Computed properties of Nb2PdTe4 (C2/m)

The starting structure is a calculated one from the Alexandria database (agm003459121).

How was it computed?
Structure relaxed by PBEsol in a DFT program. Relaxed separately: the hybrid HSE06, the machine-learned potential PET-MAD-S 1.6 and r2SCAN.

Computing times, on virtual CPUs of a shared Intel Xeon server
Method | k-points | One run
PBEsol | 11×7×11 | 3.7 min on 1 CPU
r2SCAN | 11×7×11 | 1.7 min on 2 CPUs
HISS | 9×6×9 | 61 s on 12 CPUs
HSE06 | 9×6×9 | 64 s on 12 CPUs
PET-MAD-S 1.6 | n/a | under 1 s on 1 CPU
PBEsol+DMFT (w2dynamics) | 10×6×10 | not given
One run is the wall time to compute the 7-atom cell from scratch, at fixed geometry with those k-points, plus any analysis of its bands, orbitals and charges, which differs between methods. DMFT's k-points and times are for primitive cells, which can have fewer atoms, and one run covers its bands and all the iterations of its loop.

HSE06 tends to make a metal's bands too wide and its moments too large, so a GGA is often nearer to measurement. The density of states is a broadened average over interpolated bands, and can be 20% or more from the value at the Fermi level itself.

Where are the atoms?
The crystal is monoclinic (C2/m). Its primitive cell in fractional coordinates:
a, b, c = 3.601, 6.735, 7.511 Å; α, β, γ = 114.01°, 103.87°, 90°
Nb 0.2575 0.3245 0.5151
Nb 0.7425 0.6755 0.4849
Pd 0 0 0
Te 0.0968 0.4391 0.1935
Te 0.9032 0.5609 0.8065
Te 0.3561 0.0239 0.7122
Te 0.6439 0.9761 0.2878

What does the calculation predict?
Property | PBEsol | HSE06 | PET-MAD-S 1.6 | r2SCAN
Formation energy (eV/atom) | −0.455 | −0.557 | −0.518 | −0.490
Volume per atom (Å³) | 22.94 | 23.55 | 24.21 | 24.09
Bulk modulus (GPa) | 87 | n/a | 73 | 73
Density of states at E_F (states/eV per atom) | 0.58 | 0.41 | n/a | 0.58
Shear modulus (GPa) | 32 | n/a | 29 | 27
Debye temperature from elasticity (K) | 231 | n/a | 223 | 214
Highest phonon at Γ (cm⁻¹) | 247 | n/a | 246 | 240

It has no band gap in PBEsol, and the states at the Fermi level are mainly Nb d and Te p. It has none in HISS or HSE06 either. Dynamical mean-field theory (PBEsol+DMFT in w2dynamics; U = 3 eV and J = 0.48 eV on Nb d; U = 5.1 eV and J = 0.7 eV on Pd d; a static U of 2 eV on Te p) describes the paramagnet at 600 K. Such results depend on U and J, and some true Mott insulators stay metals. The paramagnet is a Fermi liquid. It has a mass enhancement of 1.1 and no large unscreened d moment.

What is known of its stability?
At 0 K, PBEsol finds no imaginary vibration at the zone centre, though PET-MAD-S 1.6 finds a vibration that is very soft or unstable.